Relaxed structures: GeTe

In GeTe, every Te atom was replaced by S or Se. Each began in the structure of GeTe, and the atoms and the lattice relaxed within its symmetry.

GeTe (Fm-3m), relaxed in r2SCAN (GPAW):
{"group": "Fm-3m", "cell": {"a": 5.953}, "sites": [["Ge", "4a", 0, 0, 0], ["Te", "4b", 0, 0, 0.5]]}
